Relaxed structures: WMoTe4

Biaxial strain was applied to a sheet of WMoTe4 in its plane. Positive strain is tensile. Only the atoms relaxed in the strained cells.

A sheet of WMoTe4, +0.8% biaxial strain in its plane, relaxed in PBEsol (our DFT code):
6
Lattice="6.1016 0 0 0 3.5218 0 0 0 16.6334" pbc="T T F"
Te 4.072 0 6.52
Te 1.013 1.761 6.519
Mo 0.003 0 8.315
W 3.047 1.761 8.315
Te 4.072 0 10.11
Te 1.013 1.761 10.11

A sheet of WMoTe4, +1.6% biaxial strain in its plane, relaxed in PBEsol (our DFT code):
6
Lattice="6.15 0 0 0 3.5498 0 0 0 16.6334" pbc="T T F"
Te 4.104 0 6.531
Te 1.022 1.775 6.53
Mo 0.003 0 8.315
W 3.071 1.775 8.315
Te 4.104 0 10.099
Te 1.022 1.775 10.1

A sheet of WMoTe4, +2.4% biaxial strain in its plane, relaxed in PBEsol (our DFT code):
6
Lattice="6.1985 0 0 0 3.5777 0 0 0 16.6334" pbc="T T F"
Te 4.135 0 6.541
Te 1.03 1.789 6.54
Mo 0.004 0 8.315
W 3.095 1.789 8.315
Te 4.135 0 10.088
Te 1.03 1.789 10.089

A sheet of WMoTe4, +2.4% biaxial strain in its plane, relaxed in PBE (VASP):
6
Lattice="6.3031 0 0 0 3.638 0 0 0 16.6334" pbc="T T F"
Te 4.202 0 6.539
Te 1.051 1.819 6.535
Mo 0.004 0 8.315
W 3.146 1.819 8.315
Te 4.202 0 10.09
Te 1.051 1.819 10.094

A sheet of WMoTe4, +2.4% biaxial strain in its plane, relaxed in r2SCAN (our DFT code):
6
Lattice="6.3189 0 0 0 3.6471 0 0 0 16.6334" pbc="T T F"
Te 4.212 0 6.557
Te 1.054 1.824 6.553
Mo 0.005 0 8.315
W 3.154 1.824 8.315
Te 4.212 0 10.073
Te 1.054 1.824 10.076
